La4Ni3PdZn2 (Cm)

This crystal was built from La2Ni2Zn (Immm) by replacing 25% of the Ni by Pd in an ordered pattern.

PBEsol: plane-wave DFT, gave the structure
HSE06: hybrid DFT, relaxed for itself
MACE-MPA-0: machine-learned potential, relaxed for itself

Computing times, on virtual CPUs of a shared AMD EPYC server
Method | k-points | One run
PBEsol | 6×6×5 | 2.1 min on 1 CPU
r2SCAN | 6×6×5 | 2.4 min on 1 CPU
HSE06 | 6×6×5 | 2.1 min on 8 CPUs
MACE-MPA-0 | n/a | under 1 s on 1 CPU
One run is the wall time to compute the 10-atom cell from scratch, at fixed geometry with those k-points, plus any analysis of its bands, orbitals and charges, which differs between methods.

The properties listed below are for a state with no moment on Ni. HSE06 tends to make a metal's bands too wide and its moments too large, so a GGA is often nearer to measurement. The density of states is a broadened average over interpolated bands, and can be 20% or more from the value at the Fermi level itself.

{"space_group": "Cm (No. 8)", "abc_angstrom": [7.019, 8.433, 6.991], "angles": [90, 102.44, 90], "sites": [["Pd", "2a", 0.1297, 0, 0.8672], ["Ni", "2a", 0.6257, 0, 0.3742], ["Ni", "2a", 0.3803, 0, 0.6236], ["Ni", "2a", 0.8718, 0, 0.1274], ["Zn", "2a", 0.7436, 0, 0.7481], ["Zn", "2a", 0.2498, 0, 0.2578], ["La", "4b", 0.0072, 0.306, 0.0064], ["La", "4b", 0.4923, 0.3, 0.4944]]}

At 0 K, PBEsol finds no imaginary vibration at the zone centre. Its PBEsol energy of mixing from La2Ni2Zn and La2Pd2Zn in the Immm structure is +4 meV/atom.

Formation energy (eV/atom): PBEsol gives −0.420, HSE06 gives −0.464, MACE-MPA-0 gives −0.461
Volume per atom (Å³): PBEsol gives 20.20, HSE06 gives 21.29, MACE-MPA-0 gives 21.39
Bulk modulus (GPa): PBEsol gives 82, MACE-MPA-0 gives 63
Density of states within 0.4 eV of E_F (states/eV per atom): PBEsol gives 0.79, HSE06 gives 0.56
Shear modulus (GPa): PBEsol gives 23, MACE-MPA-0 gives 17

It has no band gap in PBEsol. It has none in HSE06 either.